Computed properties of Sc2GaAlO6 (P-6m2)

The starting structure is that of InGaO3 (P6_3/mmc), with In replaced by Sc and half of the Ga replaced by Al in one ordered arrangement.

Method
We optimised the atoms and lattice with plane-wave PBEsol in Quantum ESPRESSO, keeping the symmetry. We then ran the hybrid HSE06 (VASP) on the result. For comparison we relaxed it with the machine-learned potential SevenNet-l3i5.

Computing times, on virtual CPUs of a shared server
Method | k-points | One run
PBEsol (Quantum ESPRESSO) | 9×9×2 | 3.4 min on 2 CPUs
r2SCAN (VASP) | 9×9×2 | not given
HSE06 (VASP) | 5×5×1 | not given
SevenNet-l3i5 | n/a | under 1 s on 1 CPU
One run is the wall time to compute the 10-atom cell from scratch, at fixed geometry with those k-points, plus any analysis of its bands, orbitals and charges, which differs between methods.

A machine-learned potential finds that this structure, once disturbed, distorts and gains at least 6 meV per atom. The HSE06 k-mesh misses a band edge, which was reached by a step of 0.18 eV along the PBEsol bands.

Structure
data_Sc2GaAlO6
_symmetry_space_group_name_H-M 'P-6m2'
_symmetry_Int_Tables_number 187
_cell_length_a 3.254
_cell_length_b 3.254
_cell_length_c 11.608
_cell_angle_alpha 90
_cell_angle_beta 90
_cell_angle_gamma 120
loop_
_atom_site_label
_atom_site_fract_x
_atom_site_fract_y
_atom_site_fract_z
O1 0.3333 0.6667 0.16
O2 0.6667 0.3333 0.3306
O3 0 0 0
O4 0 0 0.5
Al1 0.3333 0.6667 0
Sc1 0 0 0.2449
Ga1 0.6667 0.3333 0.5

Properties
Property | Method and value
Band gap (eV) | PBEsol gives 3.19, HSE06 gives 5.01
Formation energy (eV/atom) | PBEsol gives −3.069, SevenNet-l3i5 gives −2.973
Volume per atom (Å³) | PBEsol gives 10.65, SevenNet-l3i5 gives 10.97
Bulk modulus (GPa) | SevenNet-l3i5 gives 186
Harmonic-mean electron mass (m_e) | PBEsol gives 0.544
Harmonic-mean hole mass (m_e) | PBEsol gives 1.13

In PBEsol the gap is indirect; the valence edge is mainly O p; the conduction edge is mainly Ga s and O s.

Stability
At 0 K, SevenNet-l3i5 finds it unstable, with imaginary vibration in a supercell of 40 atoms (down to 74i cm⁻¹).